Computed properties of Pd3Ga2Sn2 (Cm)

This crystal was built from Ni3Ga2Sn2 (Cm; itself made from Ni3Sn4 by substitution) by replacing Ni by Pd.

The geometry is from PBE (GPAW, 650 eV cutoff) under symmetry constraints. Values from the machine-learned potential SevenNet-l3i5 follow a separate relaxation.

Computing times, on virtual CPUs of a shared server
Method | k-points | One run
PBE (GPAW) | 9×9×7 | 4.8 min on 8 CPUs
SevenNet-l3i5 | n/a | under 1 s on 1 CPU
One run is the wall time to compute the 7-atom cell from scratch, at fixed geometry with those k-points, plus any analysis of its bands, orbitals and charges, which differs between methods.

The density of states is a broadened average over interpolated bands, and can be 20% or more from the value at the Fermi level itself.

The crystal is monoclinic (Cm). Its primitive cell in JSON:
{"lattice_angstrom": [[-6.2457, -2.0527, -0.2472], [-6.2457, 2.0527, -0.2472], [1.2638, 0.0, -5.2575]], "species": ["Pd", "Pd", "Pd", "Ga", "Ga", "Sn", "Sn"], "fractional": [[0.9958, 0.9958, 0.9979], [0.2092, 0.2092, 0.3174], [0.8001, 0.8001, 0.6562], [0.4318, 0.4318, 0.7013], [0.8227, 0.8227, 0.1824], [0.5594, 0.5594, 0.3338], [0.181, 0.181, 0.8111]]}

At 0 K, SevenNet-l3i5 finds no imaginary vibration in a supercell of 56 atoms.

Property | PBE | SevenNet-l3i5
Formation energy (eV/atom) | −0.445 | −0.465
Volume per atom (Å³) | 19.44 | 19.40
Bulk modulus (GPa) | n/a | 85
Density of states at E_F (states/eV per atom) | 0.42 | n/a

It has no band gap in PBE.